Relaxed structures: CoAl

The amount of Ni in CoAl was varied, by putting it in place of one Co atom in cells of 32, 16 and 8 atoms. In each cell the atoms and the lattice relaxed.

Ni substituting for Co in CoAl (Pm-3m), 6.25% Ni, relaxed in PBEsol (VASP):
{"group": "Fm-3m", "cell": {"a": 11.303}, "sites": [["Al", "32f", 0.1247, 0.1247, 0.1247], ["Al", "32f", 0.1257, 0.1257, 0.3743], ["Co", "4a", 0, 0, 0], ["Co", "8c", 0.25, 0.25, 0.25], ["Co", "24d", 0, 0.25, 0.25], ["Co", "24e", 0, 0, 0.2503], ["Ni", "4b", 0, 0, 0.5]]}

Ni substituting for Co in CoAl (Pm-3m), 12.5% Ni, relaxed in PBEsol (VASP):
{"group": "Pm-3m", "cell": {"a": 5.656}, "sites": [["Al", "8g", 0.2508, 0.2508, 0.2508], ["Co", "1b", 0.5, 0.5, 0.5], ["Co", "3c", 0, 0.5, 0.5], ["Co", "3d", 0, 0, 0.5], ["Ni", "1a", 0, 0, 0]]}

Ni substituting for Co in CoAl (Pm-3m), 25% Ni, spin-polarized, relaxed in PBEsol (VASP):
{"group": "Im-3m", "cell": {"a": 5.67}, "sites": [["Al", "8c", 0.25, 0.25, 0.25], ["Co", "6b", 0, 0, 0.5], ["Ni", "2a", 0, 0, 0]]}

Ni substituting for Co in CoAl (Pm-3m), 25% Ni, spin-polarized, relaxed in r2SCAN (VASP) (doubtful):
{"group": "Im-3m", "cell": {"a": 5.684}, "sites": [["Al", "8c", 0.25, 0.25, 0.25], ["Co", "6b", 0, 0, 0.5], ["Ni", "2a", 0, 0, 0]]}
